Relaxed structures: RbK3Na2Bi2

One point defect at a time was put into RbK3Na2Bi2: K vacancy (next to 4 Bi, 3 K, 3 Na and 1 Rb); K vacancy (next to 4 Bi, 1 K, 3 Na and 3 Rb). The perfect cell has 32 atoms. Its lattice was held, and the atoms relaxed.

RbK3Na2Bi2 (P3m1), relaxed in r2SCAN (VASP):
{"group": "P3m1", "cell": {"a": 5.741, "c": 11.365}, "sites": [["Bi", "1a", 0, 0, 0.3379], ["Bi", "1c", "2/3", "1/3", 0.828], ["K", "1a", 0, 0, 0.6687], ["K", "1c", "2/3", "1/3", 0.1742], ["K", "1c", "2/3", "1/3", 0.499], ["Na", "1b", "1/3", "2/3", 0.3389], ["Na", "1b", "1/3", "2/3", 0.8236], ["Rb", "1a", 0, 0, 0.9976]]}

RbK3Na2Bi2 (P3m1), relaxed in PBEsol (VASP):
{"group": "P3m1", "cell": {"a": 5.707, "c": 11.262}, "sites": [["Bi", "1a", 0, 0, 0.3377], ["Bi", "1b", "1/3", "2/3", 0.829], ["K", "1a", 0, 0, 0.6674], ["K", "1b", "1/3", "2/3", 0.1732], ["K", "1b", "1/3", "2/3", 0.5001], ["Na", "1c", "2/3", "1/3", 0.3391], ["Na", "1c", "2/3", "1/3", 0.8228], ["Rb", "1a", 0, 0, 0.9983]]}

A neutral K vacancy (next to 4 Bi, 3 K, 3 Na and 1 Rb) in RbK3Na2Bi2 (P3m1), 32-atom cell, relaxed in r2SCAN (VASP):
{"group": "P3m1", "cell": {"a": 11.482, "c": 11.365}, "sites": [["Bi", "1a", 0, 0, 0.3129], ["Bi", "1b", "1/3", "2/3", 0.8242], ["Bi", "3d", 0.001, 0.5005, 0.3412], ["Bi", "3d", 0.3413, 0.1707, 0.8342], ["K", "1b", "1/3", "2/3", 0.1756], ["K", "1b", "1/3", "2/3", 0.503], ["K", "3d", 0.2857, 0.1429, 0.5161], ["K", "3d", 0.3395, 0.1698, 0.176], ["K", "3d", 0.5056, 0.0112, 0.6644], ["Na", "1c", "2/3", "1/3", 0.3613], ["Na", "1c", "2/3", "1/3", 0.8329], ["Na", "3d", 0.162, 0.3239, 0.8117], ["Na", "3d", 0.1678, 0.3356, 0.3302], ["Rb", "1a", 0, 0, 0.9754], ["Rb", "3d", 0.0064, 0.5032, 0.9991]]}

A neutral K vacancy (next to 4 Bi, 3 K, 3 Na and 1 Rb) in RbK3Na2Bi2 (P3m1), 32-atom cell, relaxed in PBEsol (VASP):
{"group": "P3m1", "cell": {"a": 11.414, "c": 11.262}, "sites": [["Bi", "1a", 0, 0, 0.3113], ["Bi", "1c", "2/3", "1/3", 0.8243], ["Bi", "3d", 0.1707, 0.3413, 0.8351], ["Bi", "3d", 0.5005, 0.001, 0.3406], ["K", "1c", "2/3", "1/3", 0.1762], ["K", "1c", "2/3", "1/3", 0.5036], ["K", "3d", 0.0136, 0.5068, 0.6633], ["K", "3d", 0.1408, 0.2817, 0.5177], ["K", "3d", 0.1708, 0.3416, 0.1758], ["Na", "1b", "1/3", "2/3", 0.3665], ["Na", "1b", "1/3", "2/3", 0.8371], ["Na", "3d", 0.3229, 0.1614, 0.8104], ["Na", "3d", 0.3341, 0.1671, 0.3285], ["Rb", "1a", 0, 0, 0.9759], ["Rb", "3d", 0.5039, 0.0078, 0.9981]]}

A neutral K vacancy (next to 4 Bi, 1 K, 3 Na and 3 Rb) in RbK3Na2Bi2 (P3m1), 32-atom cell, relaxed in r2SCAN (VASP):
{"group": "P3m1", "cell": {"a": 11.482, "c": 11.365}, "sites": [["Bi", "1b", "1/3", "2/3", 0.3377], ["Bi", "1c", "2/3", "1/3", 0.7956], ["Bi", "3d", 0.1666, 0.3332, 0.835], ["Bi", "3d", 0.3247, 0.1623, 0.343], ["K", "1b", "1/3", "2/3", 0.6711], ["K", "1c", "2/3", "1/3", 0.4711], ["K", "3d", 0.1602, 0.3204, 0.1694], ["K", "3d", 0.1689, 0.3379, 0.5], ["K", "3d", 0.3263, 0.1631, 0.6697], ["Na", "1a", 0, 0, 0.3477], ["Na", "1a", 0, 0, 0.8513], ["Na", "3d", 0.0017, 0.5009, 0.8138], ["Na", "3d", 0.5041, 0.0082, 0.3296], ["Rb", "1b", "1/3", "2/3", 0.0044], ["Rb", "3d", 0.3793, 0.1896, 0.0126]]}

A neutral K vacancy (next to 4 Bi, 1 K, 3 Na and 3 Rb) in RbK3Na2Bi2 (P3m1), 32-atom cell, relaxed in PBEsol (VASP):
{"group": "P3m1", "cell": {"a": 11.414, "c": 11.262}, "sites": [["Bi", "1b", "1/3", "2/3", 0.7951], ["Bi", "1c", "2/3", "1/3", 0.3372], ["Bi", "3d", 0.1623, 0.3247, 0.3428], ["Bi", "3d", 0.3334, 0.1667, 0.8358], ["K", "1b", "1/3", "2/3", 0.4715], ["K", "1c", "2/3", "1/3", 0.6719], ["K", "3d", 0.1625, 0.325, 0.6695], ["K", "3d", 0.3171, 0.1586, 0.1685], ["K", "3d", 0.3396, 0.1698, 0.4998], ["Na", "1a", 0, 0, 0.3528], ["Na", "1a", 0, 0, 0.8544], ["Na", "3d", 0.0078, 0.5039, 0.3276], ["Na", "3d", 0.5001, 0.0003, 0.8125], ["Rb", "1c", "2/3", "1/3", 0.0052], ["Rb", "3d", 0.1913, 0.3825, 0.0134]]}
